Computed properties of Sr2NiCu (P63/mmc)

The starting structure is a calculated one from the Open Quantum Materials Database.

The geometry is from r2SCAN (our DFT code, 500 eV cutoff) under symmetry constraints. Single-point runs followed with the hybrid HSE06 (our DFT code). Values from PBEsol (our DFT code) and the machine-learned potential PET-OMat-S follow a separate relaxation.

Computing times, on virtual CPUs of a shared Intel Xeon server
Method | k-points | One run
r2SCAN (our DFT code) | 11×11×3 | 2.3 min on 1 CPU
r2SCAN (VASP) | 11×11×3 | not given
PBEsol (our DFT code) | 11×11×3 | 89 s on 1 CPU
r2SCAN+rVV10 (our DFT code) | 11×11×3 | 2.1 min on 2 CPUs
HSE06 (our DFT code) | 10×10×3 | 1.9 min on 12 CPUs
HSEsol (our DFT code) | 10×10×3 | 2.8 min on 12 CPUs
PET-OMat-S | n/a | under 1 s on 1 CPU
One run is the wall time to compute the 8-atom cell from scratch, at fixed geometry with those k-points, plus any analysis of its bands, orbitals and charges, which differs between methods.

The properties listed below are for a state with no moment on Ni. HSE06 tends to make a metal's bands too wide and its moments too large, so a GGA is often nearer to measurement. The density of states is a broadened average over interpolated bands, and can be 20% or more from the value at the Fermi level itself.

The crystal is hexagonal (P63/mmc). Its primitive cell in POSCAR format:
Sr2NiCu
1.0
4.1953 0 0
-2.0977 3.6332 0
0 0 15.7338
Ni Cu Sr
2 2 4
Direct
0 0 0.25
0 0 0.75
0.3333 0.6667 0.25
0.6667 0.3333 0.75
0.3333 0.6667 0.6244
0.6667 0.3333 0.3756
0.6667 0.3333 0.1244
0.3333 0.6667 0.8756

Formation energy (eV/atom): r2SCAN gives −0.042, PBEsol gives −0.050, PET-OMat-S gives −0.083
Volume per atom (Å³): r2SCAN gives 29.98, PBEsol gives 28.80, PET-OMat-S gives 29.51
Bulk modulus (GPa): PBEsol gives 26, PET-OMat-S gives 28
Density of states at E_F (states/eV per atom): r2SCAN gives 0.75, HSE06 gives 0.60, PBEsol gives 0.75
Shear modulus (GPa): PBEsol gives 11, PET-OMat-S gives 16
Debye temperature from elasticity (K): PBEsol gives 174, PET-OMat-S gives 209
Highest phonon at Γ (cm⁻¹): PBEsol gives 212, PET-OMat-S gives 200

It has no band gap in r2SCAN. It has none in HSE06 or HSEsol either.

At 0 K, PBEsol finds no imaginary vibration at the zone centre.